Relaxed structures: V7Ir

One point defect at a time was put into V7Ir: Ir-on-V antisite (site 1 of 3); Ir vacancy; V-on-Ir antisite. The perfect cell has 32 atoms. Its lattice was held, and the atoms relaxed.

A neutral Ir-on-V antisite (site 1 of 3) in V7Ir (I4/mmm), 32-atom cell, relaxed in r2SCAN:
{"group": "I4/mmm", "cell": {"a": 5.952, "c": 23.852}, "sites": [["Ir", "2a", 0, 0, 0], ["Ir", "4c", 0, 0.5, 0], ["Ir", "4e", 0, 0, 0.2498], ["V", "2b", 0, 0, 0.5], ["V", "4d", 0, 0.5, 0.25], ["V", "4e", 0, 0, 0.1236], ["V", "4e", 0, 0, 0.3753], ["V", "8g", 0, 0.5, 0.1267], ["V", "16m", 0.2471, 0.2471, 0.4358], ["V", "16m", 0.2497, 0.2497, 0.1868]]}

A neutral Ir-on-V antisite (site 1 of 3) in V7Ir (I4/mmm), 32-atom cell, relaxed in PBEsol:
{"group": "I4/mmm", "cell": {"a": 5.914, "c": 23.669}, "sites": [["Ir", "2a", 0, 0, 0], ["Ir", "4c", 0, 0.5, 0], ["Ir", "4e", 0, 0, 0.2497], ["V", "2b", 0, 0, 0.5], ["V", "4d", 0, 0.5, 0.25], ["V", "4e", 0, 0, 0.1236], ["V", "4e", 0, 0, 0.3751], ["V", "8g", 0, 0.5, 0.1266], ["V", "16m", 0.2469, 0.2469, 0.4356], ["V", "16m", 0.2498, 0.2498, 0.1866]]}

A neutral Ir vacancy in V7Ir (I4/mmm), 32-atom cell, relaxed in r2SCAN:
{"group": "I4/mmm", "cell": {"a": 5.952, "c": 23.852}, "sites": [["Ir", "2b", 0, 0, 0.5], ["Ir", "4d", 0, 0.5, 0.25], ["V", "4c", 0, 0.5, 0], ["V", "4e", 0, 0, 0.1292], ["V", "4e", 0, 0, 0.2506], ["V", "4e", 0, 0, 0.373], ["V", "8g", 0, 0.5, 0.1217], ["V", "16m", 0.2431, 0.2431, 0.0614], ["V", "16m", 0.249, 0.249, 0.3135]]}

A neutral Ir vacancy in V7Ir (I4/mmm), 32-atom cell, relaxed in PBEsol:
{"group": "I4/mmm", "cell": {"a": 5.914, "c": 23.669}, "sites": [["Ir", "2b", 0, 0, 0.5], ["Ir", "4d", 0, 0.5, 0.25], ["V", "4c", 0, 0.5, 0], ["V", "4e", 0, 0, 0.1288], ["V", "4e", 0, 0, 0.2505], ["V", "4e", 0, 0, 0.3736], ["V", "8g", 0, 0.5, 0.1219], ["V", "16m", 0.244, 0.244, 0.0617], ["V", "16m", 0.2491, 0.2491, 0.3138]]}

A neutral V-on-Ir antisite in V7Ir (I4/mmm), 32-atom cell, relaxed in r2SCAN:
{"group": "I4/mmm", "cell": {"a": 5.952, "c": 23.852}, "sites": [["Ir", "2b", 0, 0, 0.5], ["Ir", "4d", 0, 0.5, 0.25], ["V", "2a", 0, 0, 0], ["V", "4c", 0, 0.5, 0], ["V", "4e", 0, 0, 0.1259], ["V", "4e", 0, 0, 0.2492], ["V", "4e", 0, 0, 0.3727], ["V", "8g", 0, 0.5, 0.1233], ["V", "16m", 0.2484, 0.2484, 0.0629], ["V", "16m", 0.2496, 0.2496, 0.3132]]}

A neutral V-on-Ir antisite in V7Ir (I4/mmm), 32-atom cell, relaxed in PBEsol:
{"group": "I4/mmm", "cell": {"a": 5.914, "c": 23.669}, "sites": [["Ir", "2b", 0, 0, 0.5], ["Ir", "4d", 0, 0.5, 0.25], ["V", "2a", 0, 0, 0], ["V", "4c", 0, 0.5, 0], ["V", "4e", 0, 0, 0.1259], ["V", "4e", 0, 0, 0.2494], ["V", "4e", 0, 0, 0.3733], ["V", "8g", 0, 0.5, 0.1234], ["V", "16m", 0.248, 0.248, 0.063], ["V", "16m", 0.2495, 0.2495, 0.3134]]}
